LiGaOTe (P3m1)

This crystal was modelled from LiGaSTe (P3m1; itself made from MnTe by substitution) by replacing S by O.

Structure relaxed by PBE in the program Quantum ESPRESSO. Relaxed separately: the machine-learned potential SevenNet-l3i5.

Computing times, on virtual CPUs of a shared server
Method | k-points | One run
PBE (Quantum ESPRESSO) | 10×10×5 | 1.9 min on 2 CPUs
SevenNet-l3i5 | n/a | under 1 s on 1 CPU
One run is the wall time to compute the 4-atom cell from scratch, at fixed geometry with those k-points, plus any analysis of its bands, orbitals and charges, which differs between methods.

An atom moved by 0.9 Å as the cell relaxed, so its bonds may not be those that it was built with. The cell's proportions changed by 63% as it relaxed. A machine-learned potential finds that this structure, once disturbed, distorts and gains at least 284 meV per atom. The density of states is a broadened average over interpolated bands, and can be 20% or more from the value at the Fermi level itself. The Fermi velocity is from interpolated bands, which at times puts it 10 to 20% too low.

data_LiGaOTe
_symmetry_space_group_name_H-M 'P3m1'
_symmetry_Int_Tables_number 156
_cell_length_a 3.084
_cell_length_b 3.084
_cell_length_c 8.954
_cell_angle_alpha 90
_cell_angle_beta 90
_cell_angle_gamma 120
loop_
_atom_site_label
_atom_site_fract_x
_atom_site_fract_y
_atom_site_fract_z
Li1 0 0 0.0966
O1 0.3333 0.6667 0.2252
Ga1 0 0 0.3682
Te1 0.6667 0.3333 0.81

Method | Formation energy (eV/atom) | Volume per atom (Å³) | Density of states at E_F (states/eV per atom) | Mean Fermi velocity (10⁵ m/s)
PBE | −0.780 | 18.44 | 0.41 | 6.2
SevenNet-l3i5 | −0.854 | 19.87 | n/a | n/a

It has no band gap in PBE, and the states at the Fermi level are mainly Te p and Ga s.

At 0 K, SevenNet-l3i5 finds it unstable, with imaginary vibration at the zone centre (down to 70i cm⁻¹).